Orthorhombic CsRb2MgCl5 from first principles

This crystal was built from CsRb2MgBr5 (Immm) by replacing Br by Cl.

How was it computed?
Our DFT code relaxed the cell in r2SCAN, with our DFT code's soft PAW datasets, plane waves to 500 eV, Gaussian smearing of 0.02 eV. That geometry also served for the hybrid HSE06 (VASP). A copy was also relaxed with PBEsol (our DFT code) and the machine-learned potential PET-OMat-S.

Computing times, on virtual CPUs of a shared AMD EPYC server
Method | k-points | One run
r2SCAN (our DFT code) | 5×5×5 | 54 s on 1 CPU
PBEsol (our DFT code) | 5×5×5 | 30 s on 1 CPU
TASK (GPAW) | 5×5×5 | not given
PBE0 (VASP) | 3×3×3 | not given
HSE06 (VASP) | 3×3×3 | not given
HSE06+BSE (VASP) | 4×4×4 | not given
PET-OMat-S | n/a | under 1 s on 1 CPU
One run is the wall time to compute the 9-atom cell from scratch, at fixed geometry with those k-points, plus any analysis of its bands, orbitals and charges, which differs between methods. The time of a method with +BSE in its name includes its semilocal bands and screening, but not the run whose gap it borrows.

Where are the atoms?
The crystal is orthorhombic (Immm). Its primitive cell in POSCAR format:
CsRb2MgCl5
1.0
0 0 -4.9853
0 -7.5623 0
-7.599 3.7811 2.4927
Mg Cl Rb Cs
1 5 2 1
Direct
0.5 0.5 0
0 0.5 0
0.6197 0.8542 0.2394
0.3803 0.1458 0.7606
0.6197 0.3852 0.2394
0.3803 0.6148 0.7606
0.2109 0.7109 0.4218
0.7891 0.2891 0.5782
0 0 0

Rb has 7 Cl at 3.21 to 3.36 Å; Mg has 6 Cl at 2.49 to 2.54 Å.

What does the calculation predict?
Band gap (eV): r2SCAN gives 5.35, HSE06 gives 6.02, PBEsol gives 4.68
Formation energy (eV/atom): r2SCAN gives −2.251, PBEsol gives −2.015, PET-OMat-S gives −2.104
Volume per atom (Å³): r2SCAN gives 31.83, PBEsol gives 30.87, PET-OMat-S gives 33.06
Mean static permittivity: r2SCAN gives 6.0, PBEsol gives 6.9
Bulk modulus (GPa): PBEsol gives 20, PET-OMat-S gives 17
Harmonic-mean electron mass (m_e): r2SCAN gives 0.448, PBEsol gives 0.412

In r2SCAN the gap is nearly direct; the valence edge is mainly Cl p; the conduction edge is mainly Rb s and Cl s. TASK in the program GPAW disagrees on the band gap, giving 8.08 eV. Excitons were added by the Bethe-Salpeter equation (HSE06+BSE, in VASP), on PBEsol bands moved rigidly to the gap of HSE06. In tests, such excitons' binding energies lay up to 35% above those of published calculations. The ions are held still. In a polar crystal their screening weakens the real binding, at times severalfold if it is well under 1 eV. The equation's k-mesh and limited bands can put its refractive index 5% off, or 10% near the absorption edge. HSE06's gap is often 1 to 3 eV too narrow in a wide-gap crystal, and about 1 eV in a thin film, which puts the excitons too low by as much, and an index up to 15% too high. In HSE06+BSE, the lowest direct exciton's binding energy is 0.90 eV and the mean refractive index at 589 nm is 1.74. The binding energy counts from the smallest direct gap, and that exciton is dark or weak.

What is known of its stability?
At 0 K, r2SCAN finds no imaginary vibration at the zone centre.